Relaxed structures: CuGaAl

One point defect at a time was put into CuGaAl: Cu vacancy; Ga vacancy; Cu-on-Ga antisite. The perfect cell has 24 atoms. Its lattice was held, and the atoms relaxed.

CuGaAl (F-43m), relaxed in r2SCAN (VASP):
{"group": "F-43m", "cell": {"a": 5.719}, "sites": [["Al", "4d", 0.25, 0.25, 0.75], ["Cu", "4b", 0, 0, 0.5], ["Ga", "4c", 0.25, 0.25, 0.25]]}

CuGaAl (F-43m), relaxed in PBEsol (VASP):
{"group": "F-43m", "cell": {"a": 5.713}, "sites": [["Al", "4c", 0.25, 0.25, 0.25], ["Cu", "4b", 0, 0, 0.5], ["Ga", "4d", 0.25, 0.25, 0.75]]}

A neutral Cu vacancy in CuGaAl (F-43m), 24-atom cell, relaxed in r2SCAN (VASP):
{"group": "F-43m", "cell": {"a": 11.437}, "sites": [["Al", "16e", 0.1205, 0.1205, 0.6205], ["Al", "16e", 0.1252, 0.1252, 0.1252], ["Cu", "4a", 0, 0, 0], ["Cu", "24g", 0.0004, 0.25, 0.75], ["Ga", "16e", 0.1227, 0.1227, 0.3773], ["Ga", "16e", 0.1257, 0.1257, 0.8743]]}

A neutral Cu vacancy in CuGaAl (F-43m), 24-atom cell, relaxed in PBEsol (VASP):
{"group": "F-43m", "cell": {"a": 11.427}, "sites": [["Al", "16e", 0.1248, 0.1248, 0.1248], ["Al", "16e", 0.1304, 0.1304, 0.6304], ["Cu", "4c", 0.25, 0.25, 0.25], ["Cu", "24f", 0, 0, 0.2506], ["Ga", "16e", 0.1243, 0.1243, 0.3757], ["Ga", "16e", 0.1274, 0.1274, 0.8726]]}

A neutral Ga vacancy in CuGaAl (F-43m), 24-atom cell, relaxed in r2SCAN (VASP):
{"group": "F-43m", "cell": {"a": 11.437}, "sites": [["Al", "4c", 0.25, 0.25, 0.25], ["Al", "4d", 0.25, 0.25, 0.75], ["Al", "24f", 0, 0, 0.2487], ["Cu", "16e", 0.1248, 0.1248, 0.6248], ["Cu", "16e", 0.1259, 0.1259, 0.1259], ["Ga", "4b", 0, 0, 0.5], ["Ga", "24g", 0.0013, 0.25, 0.75]]}

A neutral Ga vacancy in CuGaAl (F-43m), 24-atom cell, relaxed in PBEsol (VASP):
{"group": "F-43m", "cell": {"a": 11.427}, "sites": [["Al", "4c", 0.25, 0.25, 0.25], ["Al", "4d", 0.25, 0.25, 0.75], ["Al", "24f", 0, 0, 0.2521], ["Cu", "16e", 0.1248, 0.1248, 0.8752], ["Cu", "16e", 0.1258, 0.1258, 0.3742], ["Ga", "4a", 0, 0, 0], ["Ga", "24g", 0.0009, 0.25, 0.75]]}

A neutral Cu-on-Ga antisite in CuGaAl (F-43m), 24-atom cell, relaxed in r2SCAN (VASP):
{"group": "F-43m", "cell": {"a": 11.437}, "sites": [["Al", "4c", 0.25, 0.25, 0.25], ["Al", "4d", 0.25, 0.25, 0.75], ["Al", "24f", 0, 0, 0.2439], ["Cu", "4a", 0, 0, 0], ["Cu", "16e", 0.1245, 0.1245, 0.6245], ["Cu", "16e", 0.1261, 0.1261, 0.1261], ["Ga", "4b", 0, 0, 0.5], ["Ga", "24g", 0.0004, 0.25, 0.75]]}

A neutral Cu-on-Ga antisite in CuGaAl (F-43m), 24-atom cell, relaxed in PBEsol (VASP):
{"group": "F-43m", "cell": {"a": 11.427}, "sites": [["Al", "4c", 0.25, 0.25, 0.25], ["Al", "4d", 0.25, 0.25, 0.75], ["Al", "24f", 0, 0, 0.2566], ["Cu", "4b", 0, 0, 0.5], ["Cu", "16e", 0.1244, 0.1244, 0.8756], ["Cu", "16e", 0.1261, 0.1261, 0.3739], ["Ga", "4a", 0, 0, 0], ["Ga", "24g", 0.0003, 0.25, 0.75]]}
